Crystal record: Ti3Co2Cu3 (P-62m)

The starting structure is a calculated one from the Alexandria database (agm005578483).

Structure relaxed by r2SCAN in the program VASP. Also run on that structure: BLYP (VASP). Relaxed separately: PBEsol (GPAW) and the machine-learned potential MACE-MPA-0.

Computing times, on virtual CPUs of a shared Intel Xeon server
Method | k-points | One run
r2SCAN (VASP) | 7×7×14 | not given
r2SCAN (GPAW) | 7×7×14 | 2.9 min on 8 CPUs
PBEsol (GPAW) | 7×7×14 | 2.3 min on 4 CPUs
BLYP (VASP) | 7×7×14 | not given
rSCAN (VASP) | 7×7×14 | not given
MS1 (VASP) | 7×7×14 | not given
MACE-MPA-0 | n/a | under 1 s on 1 CPU
One run is the wall time to compute the 8-atom cell from scratch, at fixed geometry with those k-points, plus any analysis of its bands, orbitals and charges, which differs between methods.

The properties listed below are for a state with no moment on Co. The density of states is a broadened average over interpolated bands, and can be 20% or more from the value at the Fermi level itself.

The crystal is hexagonal (P-62m). Its primitive cell in POSCAR format:
Ti3Co2Cu3
1.0
6.5466 0 0
-3.2733 5.6695 0
0 0 2.8545
Ti Co Cu
3 2 3
Direct
0 0.5802 0
0.5802 0 0
0.4198 0.4198 0
0.6667 0.3333 0.5
0.3333 0.6667 0.5
0 0.2227 0.5
0.2227 0 0.5
0.7773 0.7773 0.5

Property | Method and value
Formation energy (eV/atom) | r2SCAN gives −0.166, PBEsol gives −0.227, MACE-MPA-0 gives −0.219
Volume per atom (Å³) | r2SCAN gives 13.24, PBEsol gives 13.02, MACE-MPA-0 gives 13.58
Bulk modulus (GPa) | MACE-MPA-0 gives 128
Density of states at E_F (states/eV per atom) | r2SCAN gives 0.57, PBEsol gives 0.65, BLYP gives 0.66

It has no band gap in r2SCAN, and the states at the Fermi level are mainly Ti d and Co d.

At 0 K, MACE-MPA-0 finds no imaginary vibration in a supercell of 16 atoms.